Relaxed structures: InVSe4

Shear strain was applied to InVSe4 between [001] and [010]. The strain is the decrease of the right angle between them, in hundredths of a radian. Indices refer to the conventional cell of the ordered crystal (P2/m). Only the atoms relaxed in the strained cells.

InVSe4 (P2/m), +1.5% shear strain between [001] and [010], spin-polarized, relaxed in PBE+D3(BJ) (VASP):
{"group": "P-1", "cell": {"a": 3.489, "b": 5.628, "c": 6.751, "alpha": 86.6, "beta": 89.14, "gamma": 89.95}, "sites": [["In", "1f", 0.5, 0, 0.5], ["Se", "2i", 0.0013, 0.2732, 0.698], ["Se", "2i", 0.4959, 0.2626, 0.1374], ["V", "1a", 0, 0, 0]]}

InVSe4 (P2/m), +3% shear strain between [001] and [010], spin-polarized, relaxed in PBE+D3(BJ) (VASP):
{"group": "P-1", "cell": {"a": 3.489, "b": 5.628, "c": 6.751, "alpha": 86.6, "beta": 88.28, "gamma": 89.9}, "sites": [["In", "1f", 0.5, 0, 0.5], ["Se", "2i", 0.0026, 0.2733, 0.6979], ["Se", "2i", 0.4919, 0.2626, 0.1373], ["V", "1a", 0, 0, 0]]}

InVSe4 (P2/m), +4.5% shear strain between [001] and [010], spin-polarized, relaxed in PBE+D3(BJ) (VASP):
{"group": "P-1", "cell": {"a": 3.489, "b": 5.628, "c": 6.752, "alpha": 86.6, "beta": 87.42, "gamma": 89.85}, "sites": [["In", "1f", 0.5, 0, 0.5], ["Se", "2i", 0.0039, 0.2735, 0.6977], ["Se", "2i", 0.4878, 0.2626, 0.137], ["V", "1a", 0, 0, 0]]}
